Relaxed structures: LaCl3

In LaCl3, one Cl atom in 18 was replaced by S, Se or Br. All runs used one cell of 24 atoms, in which the atoms and the lattice relaxed.

S substituting for Cl in LaCl3 (P63/m), 1 in 18, spin-polarized, relaxed in PBE (VASP):
24
Lattice="3.8158 -6.6169 4.377 3.7828 6.591 4.3664 -7.6062 0.0154 4.3783" pbc="T T T"
Cl 0.862 -2.603 3.304
Cl -2.66 0.58 3.287
Cl 1.833 2.013 3.277
La 0.014 -4.422 5.465
Cl 2.996 -4.048 5.496
Cl -1.81 -2.037 5.47
Cl -4.942 -0.575 5.514
Cl 2.66 -0.594 5.451
La 3.793 2.221 5.474
La -3.794 2.253 5.456
Cl -0.841 2.579 5.487
Cl 1.96 4.594 5.47
Cl 0.85 -2.582 7.63
La 3.814 -2.2 7.648
S -2.829 0.577 7.646
Cl -1.974 -4.619 7.652
La -3.776 -2.267 7.661
Cl 4.955 0.557 7.654
Cl 1.807 2.007 7.653
Cl -2.975 4.081 7.659
La -0.018 4.413 7.658
Cl -1.809 -2.006 9.84
Cl 2.648 -0.591 9.825
Cl -0.853 2.54 9.785

Se substituting for Cl in LaCl3 (P63/m), 1 in 18, spin-polarized, relaxed in PBE (VASP):
24
Lattice="3.8178 -6.7009 4.3896 3.7698 6.6345 4.3311 -7.6231 0.0081 4.3913" pbc="T T T"
Cl 0.85 -2.676 3.311
Cl -2.689 0.588 3.306
Cl 1.821 2.061 3.255
Cl 2.649 -0.647 5.434
La 3.746 2.21 5.447
La -3.808 2.318 5.44
Cl -0.853 2.659 5.442
La -0.008 -4.505 5.47
Cl 2.977 -4.118 5.517
Cl -1.83 -2.148 5.466
Cl 1.942 4.634 5.463
Cl -4.901 -0.582 5.601
Cl 0.817 -2.636 7.615
La 3.797 -2.23 7.642
Se -2.691 0.527 7.594
Cl 4.929 0.533 7.628
Cl 1.767 1.984 7.607
La -0.036 4.444 7.64
Cl -1.996 -4.709 7.682
La -3.808 -2.375 7.693
Cl -2.989 4.118 7.665
Cl 2.622 -0.622 9.812
Cl -0.896 2.539 9.759
Cl -1.837 -2.067 9.857

Br substituting for Cl in LaCl3 (P63/m), 1 in 18, relaxed in PBE (VASP):
24
Lattice="3.7765 -6.6276 4.3796 3.8074 6.6459 4.3802 -7.583 -0.0176 4.3791" pbc="T T T"
Cl 0.805 -2.606 3.299
Cl -2.647 0.567 3.287
Cl 1.841 2.033 3.296
Cl -0.82 2.648 5.444
La -0.02 -4.439 5.472
Cl 2.946 -4.029 5.489
Cl -1.831 -2.075 5.455
Cl -4.939 -0.579 5.489
Cl 2.644 -0.567 5.467
La -3.792 2.214 5.459
La 3.782 2.241 5.492
Cl 1.98 4.627 5.475
Cl 0.801 -2.604 7.65
Cl -1.998 -4.624 7.666
La -3.818 -2.253 7.669
La 3.775 -2.187 7.66
Br -2.445 0.53 7.664
Cl 4.937 0.592 7.661
Cl 1.798 2.034 7.652
Cl -2.954 4.03 7.665
La -0.004 4.444 7.665
Cl 2.627 -0.554 9.848
Cl -1.827 -2.066 9.873
Cl -0.83 2.631 9.871
